Relaxed structures: LaRu2Si

In LaRu2Si, every Si atom was replaced by Ga, Ge or Sn. Each began in the structure of LaRu2Si, and the atoms and the lattice relaxed within its symmetry.

LaRu2Ga (Cmcm), unstable to distortion according to a learned potential, relaxed in r2SCAN (VASP):
{"group": "Cmcm", "cell": {"a": 4.439, "b": 16.578, "c": 4.335}, "sites": [["Ga", "4c", 0, 0.3214, 0.75], ["La", "4c", 0, 0.1077, 0.75], ["Ru", "4c", 0, 0.25, 0.25], ["Ru", "4c", 0, 0.4736, 0.75]]}

LaRu2Ge (Cmcm), relaxed in r2SCAN (VASP):
{"group": "Cmcm", "cell": {"a": 4.402, "b": 16.63, "c": 4.324}, "sites": [["Ge", "4c", 0, 0.3194, 0.75], ["La", "4c", 0, 0.1052, 0.75], ["Ru", "4c", 0, 0.2499, 0.25], ["Ru", "4c", 0, 0.4724, 0.75]]}

LaRu2Ga (Cmcm), held on the lattice of LaRu2Si, relaxed in PBEsol (GPAW):
{"group": "Cmcm", "cell": {"a": 4.296, "b": 16.25, "c": 4.258}, "sites": [["Ga", "4c", 0, 0.3241, 0.25], ["La", "4c", 0, 0.1075, 0.25], ["Ru", "4c", 0, 0.251, 0.75], ["Ru", "4c", 0, 0.4741, 0.25]]}

LaRu2Ga (Cmcm), held on the lattice of LaRu2Si, relaxed in r2SCAN (VASP):
{"group": "Cmcm", "cell": {"a": 4.358, "b": 16.304, "c": 4.285}, "sites": [["Ga", "4c", 0, 0.3225, 0.25], ["La", "4c", 0, 0.1076, 0.25], ["Ru", "4c", 0, 0.2506, 0.75], ["Ru", "4c", 0, 0.4736, 0.25]]}
